Relaxed structures: HfTi2VO8

Biaxial strain was applied to HfTi2VO8 in the (001) plane. Positive strain is tensile. Indices refer to the conventional cell of the ordered crystal (P-4m2). The atoms and the rest of the lattice relaxed, so that the only stress is the imposed one.

HfTi2VO8 (P-4m2), +1.2% biaxial strain in the (001) plane, spin-polarized, relaxed in PBEsol (VASP):
{"group": "P-4m2", "cell": {"a": 3.856, "c": 9.539}, "sites": [["Hf", "1b", 0.5, 0.5, 0], ["O", "2e", 0, 0, 0.3003], ["O", "2f", 0.5, 0.5, 0.2246], ["O", "2g", 0, 0.5, 0.0578], ["O", "2g", 0, 0.5, 0.4713], ["Ti", "2g", 0, 0.5, 0.2655], ["V", "1d", 0, 0, 0.5]]}

HfTi2VO8 (P-4m2), +2.4% biaxial strain in the (001) plane, spin-polarized, relaxed in PBEsol (VASP):
{"group": "P-4m2", "cell": {"a": 3.902, "c": 9.403}, "sites": [["Hf", "1b", 0.5, 0.5, 0], ["O", "2e", 0, 0, 0.2985], ["O", "2f", 0.5, 0.5, 0.2264], ["O", "2g", 0, 0.5, 0.0554], ["O", "2g", 0, 0.5, 0.4723], ["Ti", "2g", 0, 0.5, 0.2653], ["V", "1d", 0, 0, 0.5]]}

HfTi2VO8 (P-4m2), +3.6% biaxial strain in the (001) plane, spin-polarized, relaxed in PBEsol (VASP):
{"group": "P-4m2", "cell": {"a": 3.948, "c": 9.285}, "sites": [["Hf", "1b", 0.5, 0.5, 0], ["O", "2e", 0, 0, 0.2972], ["O", "2f", 0.5, 0.5, 0.2279], ["O", "2g", 0, 0.5, 0.0531], ["O", "2g", 0, 0.5, 0.4728], ["Ti", "2g", 0, 0.5, 0.265], ["V", "1d", 0, 0, 0.5]]}

HfTi2VO8 (P-4m2), +3.6% biaxial strain in the (001) plane, other dimensions held, spin-polarized, relaxed in PBEsol (VASP):
{"group": "P-4m2", "cell": {"a": 3.948, "c": 9.694}, "sites": [["Hf", "1b", 0.5, 0.5, 0], ["O", "2e", 0, 0, 0.3033], ["O", "2f", 0.5, 0.5, 0.2216], ["O", "2g", 0, 0.5, 0.0572], ["O", "2g", 0, 0.5, 0.4654], ["Ti", "2g", 0, 0.5, 0.2641], ["V", "1d", 0, 0, 0.5]]}
